Relaxed structures: CsRbAgSb

In CsRbAgSb, every Sb atom was replaced by P, As or Bi. Each began in the structure of CsRbAgSb, and the atoms and the lattice relaxed within its symmetry.

CsRbAgSb (P21/m), relaxed in HSE06 (VASP):
{"group": "P2_1/m", "cell": {"a": 6.844, "b": 6.702, "c": 7.433, "beta": 106.35}, "sites": [["Ag", "2a", 0, 0, 0], ["Cs", "2e", 0.4601, 0.75, 0.8251], ["Rb", "2e", 0.1908, 0.25, 0.5011], ["Sb", "2e", 0.2303, 0.75, 0.2606]]}

CsRbAgP (P21/m), relaxed in PBEsol (VASP):
{"group": "P2_1/m", "cell": {"a": 6.467, "b": 6.123, "c": 6.706, "beta": 106.8}, "sites": [["Ag", "2a", 0, 0, 0], ["Cs", "2e", 0.461, 0.75, 0.8156], ["P", "2e", 0.2252, 0.75, 0.2507], ["Rb", "2e", 0.1904, 0.25, 0.5152]]}

CsRbAgP (P21/m), relaxed in r2SCAN (VASP):
{"group": "P2_1/m", "cell": {"a": 6.506, "b": 6.228, "c": 6.86, "beta": 106.97}, "sites": [["Ag", "2a", 0, 0, 0], ["Cs", "2e", 0.4561, 0.75, 0.8158], ["P", "2e", 0.2192, 0.75, 0.2504], ["Rb", "2e", 0.194, 0.25, 0.5114]]}

CsRbAgAs (P21/m), relaxed in PBEsol (VASP):
{"group": "P2_1/m", "cell": {"a": 6.534, "b": 6.227, "c": 6.892, "beta": 106.52}, "sites": [["Ag", "2a", 0, 0, 0], ["As", "2e", 0.2313, 0.75, 0.2583], ["Cs", "2e", 0.4602, 0.75, 0.8198], ["Rb", "2e", 0.1899, 0.25, 0.51]]}

CsRbAgAs (P21/m), relaxed in r2SCAN (VASP):
{"group": "P2_1/m", "cell": {"a": 6.564, "b": 6.326, "c": 7.053, "beta": 106.64}, "sites": [["Ag", "2a", 0, 0, 0], ["As", "2e", 0.2248, 0.75, 0.258], ["Cs", "2e", 0.455, 0.75, 0.82], ["Rb", "2e", 0.1942, 0.25, 0.5062]]}

CsRbAgBi (P21/m), relaxed in PBEsol (VASP):
{"group": "P2_1/m", "cell": {"a": 6.78, "b": 6.672, "c": 7.416, "beta": 106.99}, "sites": [["Ag", "2a", 0, 0, 0], ["Bi", "2e", 0.241, 0.75, 0.2712], ["Cs", "2e", 0.4651, 0.75, 0.8345], ["Rb", "2e", 0.182, 0.25, 0.4912]]}

CsRbAgBi (P21/m), relaxed in r2SCAN (VASP):
{"group": "P2_1/m", "cell": {"a": 6.788, "b": 6.788, "c": 7.628, "beta": 106.96}, "sites": [["Ag", "2a", 0, 0, 0], ["Bi", "2e", 0.2317, 0.75, 0.2702], ["Cs", "2e", 0.4582, 0.75, 0.835], ["Rb", "2e", 0.1886, 0.25, 0.4871]]}

CsRbAgAs (P21/m), held on the lattice of CsRbAgSb, relaxed in HSE06 (VASP):
{"group": "P2_1/m", "cell": {"a": 6.845, "b": 6.702, "c": 7.432, "beta": 106.35}, "sites": [["Ag", "2a", 0, 0, 0], ["As", "2e", 0.2094, 0.75, 0.2408], ["Cs", "2e", 0.4623, 0.75, 0.8272], ["Rb", "2e", 0.1888, 0.25, 0.4984]]}

CsRbAgAs (P21/m), held on the lattice of CsRbAgSb, relaxed in PBEsol (VASP):
{"group": "P2_1/m", "cell": {"a": 6.696, "b": 6.536, "c": 7.321, "beta": 106.72}, "sites": [["Ag", "2a", 0, 0, 0], ["As", "2e", 0.2128, 0.75, 0.2449], ["Cs", "2e", 0.4612, 0.75, 0.8297], ["Rb", "2e", 0.19, 0.25, 0.4941]]}

CsRbAgAs (P21/m), held on the lattice of CsRbAgSb, relaxed in r2SCAN (VASP):
{"group": "P2_1/m", "cell": {"a": 6.71, "b": 6.659, "c": 7.525, "beta": 106.85}, "sites": [["Ag", "2a", 0, 0, 0], ["As", "2e", 0.2042, 0.75, 0.2444], ["Cs", "2e", 0.4559, 0.75, 0.8323], ["Rb", "2e", 0.1965, 0.25, 0.4907]]}
